Computed properties of K2Cu (P6/mmm)

This crystal was modelled from K2Ag (P6/mmm) by replacing Ag by Cu.

The geometry is from r2SCAN (our DFT code, 500 eV cutoff) under symmetry constraints. Values from the hybrid HSE06 (our DFT code), PBEsol (our DFT code) and the machine-learned potential MACE-MPA-0 follow a separate relaxation.

Computing times, on virtual CPUs of a shared Intel Xeon server
Method | k-points | One run
r2SCAN (our DFT code) | 8×8×10 | 47 s on 1 CPU
r2SCAN (VASP) | 8×8×10 | not given
PBEsol (our DFT code) | 8×8×10 | 28 s on 1 CPU
SCAN+rVV10 (VASP) | 8×8×10 | not given
r2SCAN+SOC (our DFT code) | 8×8×10 | 75 s on 1 CPU
HSE06 (our DFT code) | 7×7×8 | 52 s on 4 CPUs
MACE-MPA-0 | n/a | under 1 s on 1 CPU
One run is the wall time to compute the 3-atom cell from scratch, at fixed geometry with those k-points, plus any analysis of its bands, orbitals and charges, which differs between methods.

A machine-learned potential finds that this structure, once disturbed, distorts and gains at least 198 meV per atom. The Fermi velocity is from interpolated bands, which at times puts it 10 to 20% too low. HSE06 tends to make a metal's bands too wide and its moments too large, so a GGA is often nearer to measurement. The density of states is a broadened average over interpolated bands, and can be 20% or more from the value at the Fermi level itself.

The crystal is hexagonal (P6/mmm). Its primitive cell in POSCAR format:
K2Cu
1.0
5.7469 0 0
-2.8735 4.977 0
0 0 3.7673
K Cu
2 1
Direct
0.3333 0.6667 0
0.6667 0.3333 0
0 0 0.5

Property | Method and value
Formation energy (eV/atom) | r2SCAN gives 0.542, HSE06 gives 0.451, PBEsol gives 0.566, MACE-MPA-0 gives 0.475
Volume per atom (Å³) | r2SCAN gives 35.92, HSE06 gives 39.86, PBEsol gives 34.43, MACE-MPA-0 gives 38.70
Density of states at E_F (states/eV per atom) | r2SCAN gives 0.39, HSE06 gives 0.35, PBEsol gives 0.38
Highest phonon at Γ (cm⁻¹) | HSE06 gives 120, PBEsol gives 133, MACE-MPA-0 gives 126
Mean Fermi velocity (10⁵ m/s) | r2SCAN gives 6.4, HSE06 gives 7.7, PBEsol gives 6.5

It has no band gap in r2SCAN. It has none in HSE06 either. Local-orbital LDA in the program CP2K disagrees on the volume per atom, giving 31.45 Å³.

At 0 K, PBEsol finds it unstable, with imaginary vibration at the zone centre (down to 53i cm⁻¹). In r2SCAN it is unstable against its elements.